Relaxed structures: TaRhCu2

One point defect at a time was put into TaRhCu2: Cu vacancy (site 1 of 2); Cu vacancy (site 2 of 2); Rh-on-Ta antisite. The perfect cell has 36 atoms. Its lattice was held, and the atoms relaxed.

TaRhCu2 (I-4m2), relaxed in r2SCAN:
{"group": "I-4m2", "cell": {"a": 3.761, "c": 7.662}, "sites": [["Cu", "2b", 0, 0, 0.5], ["Cu", "2d", 0, 0.5, 0.75], ["Rh", "2c", 0, 0.5, 0.25], ["Ta", "2a", 0, 0, 0]]}

A neutral Cu vacancy (site 1 of 2) in TaRhCu2 (I-4m2), 36-atom cell, relaxed in r2SCAN:
{"group": "I-4m2", "cell": {"a": 11.284, "c": 7.662}, "sites": [["Cu", "2c", 0, 0.5, 0.25], ["Cu", "8g", 0.1694, 0.1694, 0], ["Cu", "8h", 0.1679, 0.3321, 0.75], ["Cu", "8i", 0, 0.1672, 0.2448], ["Cu", "8i", 0, 0.3323, 0.4988], ["Rh", "2d", 0, 0.5, 0.75], ["Rh", "8h", 0.1663, 0.3337, 0.25], ["Rh", "8i", 0, 0.1638, 0.7495], ["Ta", "2a", 0, 0, 0], ["Ta", "8g", 0.1599, 0.1599, 0.5], ["Ta", "8i", 0, 0.3339, 0.9986]]}

A neutral Cu vacancy (site 1 of 2) in TaRhCu2 (I-4m2), 36-atom cell, relaxed in PBEsol:
{"group": "I-4m2", "cell": {"a": 11.221, "c": 7.647}, "sites": [["Cu", "2c", 0, 0.5, 0.25], ["Cu", "8g", 0.1695, 0.1695, 0], ["Cu", "8h", 0.1679, 0.3321, 0.75], ["Cu", "8i", 0, 0.1672, 0.2447], ["Cu", "8i", 0, 0.3323, 0.4989], ["Rh", "2d", 0, 0.5, 0.75], ["Rh", "8h", 0.1663, 0.3337, 0.25], ["Rh", "8i", 0, 0.1639, 0.7497], ["Ta", "2a", 0, 0, 0], ["Ta", "8g", 0.1597, 0.1597, 0.5], ["Ta", "8i", 0, 0.3339, 0.9986]]}

A neutral Cu vacancy (site 2 of 2) in TaRhCu2 (I-4m2), 36-atom cell, relaxed in r2SCAN:
{"group": "I-4m2", "cell": {"a": 11.284, "c": 7.662}, "sites": [["Cu", "2d", 0, 0.5, 0.75], ["Cu", "8g", 0.1656, 0.1656, 0], ["Cu", "8h", 0.1664, 0.3336, 0.25], ["Cu", "8i", 0, 0.1684, 0.75], ["Cu", "8i", 0, 0.3331, 0.5002], ["Rh", "2a", 0, 0, 0], ["Rh", "8g", 0.1675, 0.1675, 0.5], ["Rh", "8i", 0, 0.3326, 0.0027], ["Ta", "2c", 0, 0.5, 0.25], ["Ta", "8h", 0.1664, 0.3336, 0.75], ["Ta", "8i", 0, 0.1621, 0.2589]]}

A neutral Cu vacancy (site 2 of 2) in TaRhCu2 (I-4m2), 36-atom cell, relaxed in PBEsol:
{"group": "I-4m2", "cell": {"a": 11.221, "c": 7.647}, "sites": [["Cu", "2b", 0, 0, 0.5], ["Cu", "8g", 0.1664, 0.1664, 0], ["Cu", "8h", 0.1658, 0.3342, 0.75], ["Cu", "8i", 0, 0.167, 0.25], ["Cu", "8i", 0, 0.3315, 0.5], ["Rh", "2d", 0, 0.5, 0.75], ["Rh", "8h", 0.1673, 0.3327, 0.25], ["Rh", "8i", 0, 0.1674, 0.7527], ["Ta", "2a", 0, 0, 0], ["Ta", "8g", 0.1664, 0.1664, 0.5], ["Ta", "8i", 0, 0.338, 0.0086]]}

A neutral Rh-on-Ta antisite in TaRhCu2 (I-4m2), 36-atom cell, relaxed in r2SCAN:
{"group": "I-4m2", "cell": {"a": 11.284, "c": 7.662}, "sites": [["Cu", "2b", 0, 0, 0.5], ["Cu", "2c", 0, 0.5, 0.25], ["Cu", "8g", 0.1643, 0.1643, 0], ["Cu", "8h", 0.1664, 0.3336, 0.75], ["Cu", "8i", 0, 0.1617, 0.2464], ["Cu", "8i", 0, 0.3334, 0.4993], ["Rh", "2a", 0, 0, 0], ["Rh", "2d", 0, 0.5, 0.75], ["Rh", "8h", 0.1672, 0.3328, 0.25], ["Rh", "8i", 0, 0.1685, 0.7416], ["Ta", "8g", 0.1674, 0.1674, 0.5], ["Ta", "8i", 0, 0.3332, 0.0016]]}

A neutral Rh-on-Ta antisite in TaRhCu2 (I-4m2), 36-atom cell, relaxed in PBEsol:
{"group": "I-4m2", "cell": {"a": 11.221, "c": 7.647}, "sites": [["Cu", "2b", 0, 0, 0.5], ["Cu", "2c", 0, 0.5, 0.25], ["Cu", "8g", 0.1645, 0.1645, 0], ["Cu", "8h", 0.1665, 0.3335, 0.75], ["Cu", "8i", 0, 0.162, 0.2464], ["Cu", "8i", 0, 0.3334, 0.4998], ["Rh", "2a", 0, 0, 0], ["Rh", "2d", 0, 0.5, 0.75], ["Rh", "8h", 0.1671, 0.3329, 0.25], ["Rh", "8i", 0, 0.1681, 0.7425], ["Ta", "8g", 0.1672, 0.1672, 0.5], ["Ta", "8i", 0, 0.3331, 0.0013]]}
